Relaxed structures: InGa6P7

In InGa6P7, every P atom was replaced by N, As or Sb. Each began in the structure of InGa6P7, and the atoms and the lattice relaxed within its symmetry.

InGa6P7 (R3m), relaxed in PBEsol (VASP):
{"group": "R3m", "cell": {"a": 3.887, "c": 66.837}, "sites": [["Ga", "3a", 0, 0, 0.1442], ["Ga", "3a", 0, 0, 0.2844], ["Ga", "3a", 0, 0, 0.4308], ["Ga", "3a", 0, 0, 0.571], ["Ga", "3a", 0, 0, 0.8576], ["Ga", "3a", 0, 0, 0.9978], ["In", "3a", 0, 0, 0.7147], ["P", "3a", 0, 0, 0.0328], ["P", "3a", 0, 0, 0.1794], ["P", "3a", 0, 0, 0.3197], ["P", "3a", 0, 0, 0.466], ["P", "3a", 0, 0, 0.6062], ["P", "3a", 0, 0, 0.7526], ["P", "3a", 0, 0, 0.8928]]}

InGa6N7 (R3m), relaxed in PBEsol (VASP):
{"group": "R3m", "cell": {"a": 3.225, "c": 55.607}, "sites": [["Ga", "3a", 0, 0, 0.1447], ["Ga", "3a", 0, 0, 0.284], ["Ga", "3a", 0, 0, 0.4316], ["Ga", "3a", 0, 0, 0.5709], ["Ga", "3a", 0, 0, 0.8578], ["Ga", "3a", 0, 0, 0.9971], ["In", "3a", 0, 0, 0.7146], ["N", "3a", 0, 0, 0.0316], ["N", "3a", 0, 0, 0.1797], ["N", "3a", 0, 0, 0.319], ["N", "3a", 0, 0, 0.4666], ["N", "3a", 0, 0, 0.6059], ["N", "3a", 0, 0, 0.7536], ["N", "3a", 0, 0, 0.8928]]}

InGa6As7 (R3m), relaxed in r2SCAN (VASP):
{"group": "R3m", "cell": {"a": 4.051, "c": 69.631}, "sites": [["As", "3a", 0, 0, 0.033], ["As", "3a", 0, 0, 0.1794], ["As", "3a", 0, 0, 0.3197], ["As", "3a", 0, 0, 0.466], ["As", "3a", 0, 0, 0.6063], ["As", "3a", 0, 0, 0.7525], ["As", "3a", 0, 0, 0.8928], ["Ga", "3a", 0, 0, 0.1441], ["Ga", "3a", 0, 0, 0.2845], ["Ga", "3a", 0, 0, 0.4307], ["Ga", "3a", 0, 0, 0.571], ["Ga", "3a", 0, 0, 0.8576], ["Ga", "3a", 0, 0, 0.9979], ["In", "3a", 0, 0, 0.7146]]}

InGa6Sb7 (R3m), relaxed in r2SCAN (VASP):
{"group": "R3m", "cell": {"a": 4.382, "c": 75.216}, "sites": [["Ga", "3a", 0, 0, 0.0019], ["Ga", "3a", 0, 0, 0.1425], ["Ga", "3a", 0, 0, 0.4289], ["Ga", "3a", 0, 0, 0.5696], ["Ga", "3a", 0, 0, 0.7154], ["Ga", "3a", 0, 0, 0.8561], ["In", "3a", 0, 0, 0.2854], ["Sb", "3a", 0, 0, 0.1072], ["Sb", "3a", 0, 0, 0.2478], ["Sb", "3a", 0, 0, 0.3936], ["Sb", "3a", 0, 0, 0.5343], ["Sb", "3a", 0, 0, 0.68], ["Sb", "3a", 0, 0, 0.8207], ["Sb", "3a", 0, 0, 0.9667]]}

InGa6Sb7 (R3m), relaxed in PBEsol (VASP):
{"group": "R3m", "cell": {"a": 4.366, "c": 74.899}, "sites": [["Ga", "3a", 0, 0, 0.0019], ["Ga", "3a", 0, 0, 0.1425], ["Ga", "3a", 0, 0, 0.429], ["Ga", "3a", 0, 0, 0.5696], ["Ga", "3a", 0, 0, 0.7154], ["Ga", "3a", 0, 0, 0.8561], ["In", "3a", 0, 0, 0.2853], ["Sb", "3a", 0, 0, 0.1071], ["Sb", "3a", 0, 0, 0.2478], ["Sb", "3a", 0, 0, 0.3936], ["Sb", "3a", 0, 0, 0.5342], ["Sb", "3a", 0, 0, 0.68], ["Sb", "3a", 0, 0, 0.8207], ["Sb", "3a", 0, 0, 0.9666]]}

InGa6As7 (R3m), held on the lattice of InGa6P7, relaxed in r2SCAN (VASP):
{"group": "R3m", "cell": {"a": 3.897, "c": 67.037}, "sites": [["As", "3a", 0, 0, 0.1072], ["As", "3a", 0, 0, 0.2473], ["As", "3a", 0, 0, 0.3938], ["As", "3a", 0, 0, 0.5339], ["As", "3a", 0, 0, 0.6804], ["As", "3a", 0, 0, 0.8205], ["As", "3a", 0, 0, 0.9673], ["Ga", "3a", 0, 0, 0.0024], ["Ga", "3a", 0, 0, 0.1424], ["Ga", "3a", 0, 0, 0.4291], ["Ga", "3a", 0, 0, 0.5692], ["Ga", "3a", 0, 0, 0.7157], ["Ga", "3a", 0, 0, 0.8558], ["In", "3a", 0, 0, 0.285]]}

InGa6As7 (R3m), held on the lattice of InGa6P7, relaxed in PBEsol (VASP):
{"group": "R3m", "cell": {"a": 3.887, "c": 66.838}, "sites": [["As", "3a", 0, 0, 0.1072], ["As", "3a", 0, 0, 0.2473], ["As", "3a", 0, 0, 0.3938], ["As", "3a", 0, 0, 0.5339], ["As", "3a", 0, 0, 0.6804], ["As", "3a", 0, 0, 0.8205], ["As", "3a", 0, 0, 0.9673], ["Ga", "3a", 0, 0, 0.0024], ["Ga", "3a", 0, 0, 0.1425], ["Ga", "3a", 0, 0, 0.4291], ["Ga", "3a", 0, 0, 0.5692], ["Ga", "3a", 0, 0, 0.7157], ["Ga", "3a", 0, 0, 0.8558], ["In", "3a", 0, 0, 0.285]]}
